Relaxed structures: Au5SiSb

One point defect at a time was put into Au5SiSb: Si interstitial; N interstitial. The perfect cell has 28 atoms. Its lattice was held, and the atoms relaxed.

A neutral Si interstitial in Au5SiSb (P4/mmm), 28-atom cell, relaxed in PBEsol:
29
Lattice="0 8.5895 0 -8.5895 0 0 4.2948 4.2948 6.9565" pbc="T T T"
Sb -6.542 2.147 0.116
Sb -2.27 2.147 0.157
Au -0.031 4.165 0.219
Au -0.031 8.719 0.219
Si -3.141 6.442 0.378
Au -4.529 2.147 1.985
Au -2.236 4.549 2.008
Au -0.007 6.442 2.028
Au -2.236 8.335 2.008
Au -6.459 4.348 2.084
Au -6.459 8.536 2.084
Au -0.182 2.147 2.236
Au -4.488 6.442 2.383
Si -0.049 4.318 3.459
Si -0.049 8.566 3.459
Si -4.335 4.23 3.552
Si -4.335 8.654 3.552
Au -2.995 10.737 4.204
Au 2.103 4.449 4.884
Au -2.148 4.642 4.884
Au 0.038 6.442 4.906
Au -2.148 8.242 4.884
Au 2.103 8.436 4.884
Au 0.082 10.737 4.956
Au -4.427 6.442 5.112
Sb 3.297 10.737 5.972
Au -0.034 4.29 6.919
Au -0.034 8.595 6.919
Sb -2.144 10.737 6.94

A neutral N interstitial in Au5SiSb (P4/mmm), 28-atom cell, relaxed in PBEsol:
29
Lattice="0 8.5895 0 -8.5895 0 0 4.2948 4.2948 6.9565" pbc="T T T"
Au -8.543 0.063 0.028
Sb -6.436 2.165 0.031
Au -8.582 4.32 0.004
Au -4.25 4.359 0.029
Sb -6.465 6.438 0
Sb -2.148 6.466 0.032
Sb -2.161 2.152 0.05
Au -4.288 8.615 0.052
Au -4.422 2.306 2.009
Au -4.307 6.405 2.041
Au -2.007 8.479 2.008
Au -6.497 8.598 2.041
Au -0.021 2.17 2.096
Au -6.485 4.332 2.094
Au -2.142 4.294 2.096
Au 0.022 6.417 2.094
Si -4.293 4.344 3.503
Si -0.031 4.281 3.507
Si -4.606 8.297 3.511
Si 0.031 8.609 3.503
N -3.397 9.504 3.519
Au -2.143 4.288 4.917
Au 2.104 4.34 4.919
Au 0.026 6.416 4.919
Au -0.023 10.76 4.917
Au -4.294 6.401 4.971
Au -2 8.464 5
Au 2.088 8.607 4.971
Au -4.439 10.902 4.999
